Relaxed structures: K2NaCl3

Biaxial strain was applied to K2NaCl3 in the (0001) plane. Positive strain is tensile. Indices refer to the conventional cell of the ordered crystal (P-3m1). On the cubic axes of the simpler crystal in which Na and K aren't told apart, (0001) is of the type {111}. The atoms and the rest of the lattice relaxed, so that the only stress is the imposed one.

K2NaCl3 (P-3m1), -2.4% biaxial strain in the (0001) plane, relaxed in PBE (Quantum ESPRESSO):
{"group": "P-3m1", "cell": {"a": 4.225, "c": 10.928}, "sites": [["Cl", "1b", 0, 0, 0.5], ["Cl", "2d", "1/3", "2/3", 0.8558], ["K", "2d", "1/3", "2/3", 0.3224], ["Na", "1a", 0, 0, 0]]}

K2NaCl3 (P-3m1), -1.2% biaxial strain in the (0001) plane, relaxed in PBE (Quantum ESPRESSO):
{"group": "P-3m1", "cell": {"a": 4.277, "c": 10.818}, "sites": [["Cl", "1b", 0, 0, 0.5], ["Cl", "2d", "1/3", "2/3", 0.8557], ["K", "2d", "1/3", "2/3", 0.3224], ["Na", "1a", 0, 0, 0]]}

K2NaCl3 (P-3m1), +1.2% biaxial strain in the (0001) plane, relaxed in PBE (Quantum ESPRESSO):
{"group": "P-3m1", "cell": {"a": 4.381, "c": 10.592}, "sites": [["Cl", "1b", 0, 0, 0.5], ["Cl", "2d", "1/3", "2/3", 0.8558], ["K", "2d", "1/3", "2/3", 0.322], ["Na", "1a", 0, 0, 0]]}

K2NaCl3 (P-3m1), +2.4% biaxial strain in the (0001) plane, relaxed in PBE (Quantum ESPRESSO):
{"group": "P-3m1", "cell": {"a": 4.433, "c": 10.476}, "sites": [["Cl", "1b", 0, 0, 0.5], ["Cl", "2d", "1/3", "2/3", 0.8555], ["K", "2d", "1/3", "2/3", 0.3223], ["Na", "1a", 0, 0, 0]]}

K2NaCl3 (P-3m1), +2.4% biaxial strain in the (0001) plane, other dimensions held, relaxed in PBE (Quantum ESPRESSO):
{"group": "P-3m1", "cell": {"a": 4.433, "c": 10.706}, "sites": [["Cl", "1b", 0, 0, 0.5], ["Cl", "2d", "1/3", "2/3", 0.8548], ["K", "2d", "1/3", "2/3", 0.3229], ["Na", "1a", 0, 0, 0]]}
